Relaxed structures: RhPSe

Films of RhPSe were cut with (001) or (110) faces. Each has the bulk's composition, and bare surfaces. The in-plane lattice was held at the bulk's, and all atoms relaxed.

The (001) surface of RhPSe (P213), 11.6 Å film, relaxed in r2SCAN (VASP):
24
Lattice="5.8249 0 0 0 5.8249 0 0 0 23.0343" pbc="T T F"
Se 5.208 2.227 6.427
P 3.684 5.07 6.603
Rh 2.903 3.052 7.223
Rh 5.74 5.769 7.32
Se 2.283 0.681 7.735
P 0.676 3.567 7.809
P 5.183 0.669 9.388
Se 3.591 3.589 9.407
Rh 0.098 2.828 9.977
Rh 2.997 0.092 10.13
P 2.253 2.249 10.722
Se 0.68 5.157 10.721
Se 5.145 2.245 12.313
P 3.572 5.161 12.312
Rh 2.828 3.004 12.905
Rh 5.727 5.74 13.057
Se 2.234 0.676 13.628
P 0.642 3.582 13.646
P 5.149 0.654 15.225
Se 3.542 3.594 15.299
Rh 0.085 2.856 15.715
Rh 2.922 0.14 15.812
P 2.141 2.158 16.431
Se 0.617 5.14 16.607

The (001) surface of RhPSe (P213), 11.6 Å film, relaxed in PBEsol (GPAW):
24
Lattice="5.7903 0 0 0 5.7903 0 0 0 23.0343" pbc="T T F"
Se 5.152 2.199 6.454
P 3.673 5.024 6.635
Rh 2.878 3.018 7.239
Rh 5.709 5.735 7.339
Se 2.258 0.681 7.767
P 0.674 3.551 7.832
P 5.14 0.681 9.394
Se 3.577 3.58 9.412
Rh 0.092 2.821 9.993
Rh 2.974 0.092 10.136
P 2.231 2.234 10.737
Se 0.681 5.125 10.734
Se 5.109 2.23 12.301
P 3.559 5.129 12.297
Rh 2.816 2.988 12.899
Rh 5.699 5.716 13.042
Se 2.214 0.685 13.622
P 0.651 3.576 13.641
P 5.117 0.655 15.202
Se 3.532 3.577 15.267
Rh 0.081 2.84 15.695
Rh 2.912 0.122 15.795
P 2.117 2.129 16.399
Se 0.639 5.094 16.58

The (110) surface of RhPSe (P213), 8.2 Å film, relaxed in r2SCAN (VASP):
24
Lattice="5.8249 0 0 0 8.2377 0 0 0 21.0249" pbc="T T F"
P 5.03 2.78 6.614
Se 5.11 5.113 7.402
P 0.796 7.024 7.422
Rh 2.794 6.099 7.518
Rh 3.083 2.337 7.59
Se 0.68 2.09 8.272
Se 3.598 8.228 8.376
Rh 0.073 8.038 9.418
Se 2.221 5.068 9.543
P 3.583 3.218 9.557
Rh 5.724 4.129 9.662
P 2.256 8.23 10.349
P 5.169 6.186 10.676
Rh 2.811 2.05 11.363
Se 5.133 1.111 11.482
P 0.671 2.96 11.468
Rh 2.986 6.378 11.607
Se 0.685 6.188 12.649
Se 3.593 4.089 12.753
Rh 0.171 3.841 13.435
Rh 5.706 0.079 13.507
Se 2.198 1.065 13.623
P 3.708 7.392 13.603
P 2.118 3.398 14.411

The (110) surface of RhPSe (P213), 8.2 Å film, relaxed in PBEsol (GPAW):
24
Lattice="5.7903 0 0 0 8.1887 0 0 0 21.0249" pbc="T T F"
P 5 2.771 6.615
Se 5.079 5.081 7.435
P 0.8 6.992 7.432
Rh 2.793 6.051 7.521
Rh 3.053 2.33 7.597
Se 0.681 2.075 8.301
Se 3.579 8.184 8.378
Rh 0.066 7.999 9.418
P 3.569 3.195 9.56
Se 2.198 5.056 9.554
Rh 5.692 4.107 9.667
P 2.233 8.178 10.355
P 5.128 6.153 10.67
Rh 2.797 2.035 11.358
Se 5.093 1.085 11.471
P 0.674 2.946 11.465
Rh 2.961 6.331 11.607
Se 0.684 6.146 12.647
Se 3.576 4.067 12.724
Rh 0.158 3.811 13.428
Rh 5.688 0.09 13.504
Se 2.184 1.06 13.59
P 3.695 7.338 13.592
P 2.105 3.37 14.41
